Relaxed structures: ScBi2FeO6

Biaxial strain was applied to ScBi2FeO6 in the (0001) plane. Positive strain is tensile. The atoms and the rest of the lattice relaxed, so that the only stress is the imposed one.

ScBi2FeO6 (R3), -1% biaxial strain in the (0001) plane, spin-polarized, relaxed in PBE (GPAW):
{"group": "R3", "cell": {"a": 5.659, "c": 14.503}, "sites": [["Bi", "3a", 0, 0, 0.0022], ["Bi", "3a", 0, 0, 0.5048], ["Fe", "3a", 0, 0, 0.722], ["O", "9b", 0.0958, 0.3575, 0.285], ["O", "9b", 0.0968, 0.7485, 0.7833], ["Sc", "3a", 0, 0, 0.22]]}

ScBi2FeO6 (R3), -0.5% biaxial strain in the (0001) plane, spin-polarized, relaxed in PBE (GPAW):
{"group": "R3", "cell": {"a": 5.687, "c": 14.45}, "sites": [["Bi", "3a", 0, 0, 0.4949], ["Bi", "3a", 0, 0, 0.9977], ["Fe", "3a", 0, 0, 0.2776], ["O", "9b", 0.0154, 0.5842, 0.5502], ["O", "9b", 0.0245, 0.4297, 0.0486], ["Sc", "3a", 0, 0, 0.7797]]}

ScBi2FeO6 (R3), +0.5% biaxial strain in the (0001) plane, spin-polarized, relaxed in PBE (GPAW):
{"group": "R3", "cell": {"a": 5.744, "c": 14.359}, "sites": [["Bi", "3a", 0, 0, 0.494], ["Bi", "3a", 0, 0, 0.9974], ["Fe", "3a", 0, 0, 0.2767], ["O", "9b", 0.0161, 0.5824, 0.5506], ["O", "9b", 0.0251, 0.4313, 0.049], ["Sc", "3a", 0, 0, 0.7791]]}

ScBi2FeO6 (R3), +1% biaxial strain in the (0001) plane, spin-polarized, relaxed in PBE (GPAW):
{"group": "R3", "cell": {"a": 5.773, "c": 14.321}, "sites": [["Bi", "3a", 0, 0, 0.4934], ["Bi", "3a", 0, 0, 0.9971], ["Fe", "3a", 0, 0, 0.2762], ["O", "9b", 0.0165, 0.5813, 0.5509], ["O", "9b", 0.0253, 0.4323, 0.0493], ["Sc", "3a", 0, 0, 0.7789]]}

ScBi2FeO6 (R3), +1% biaxial strain in the (0001) plane, other dimensions held, spin-polarized, relaxed in PBE (GPAW):
{"group": "R3", "cell": {"a": 5.773, "c": 14.396}, "sites": [["Bi", "3a", 0, 0, 0.4926], ["Bi", "3a", 0, 0, 0.9964], ["Fe", "3a", 0, 0, 0.2763], ["O", "9b", 0.0164, 0.5802, 0.5511], ["O", "9b", 0.025, 0.4329, 0.0495], ["Sc", "3a", 0, 0, 0.779]]}
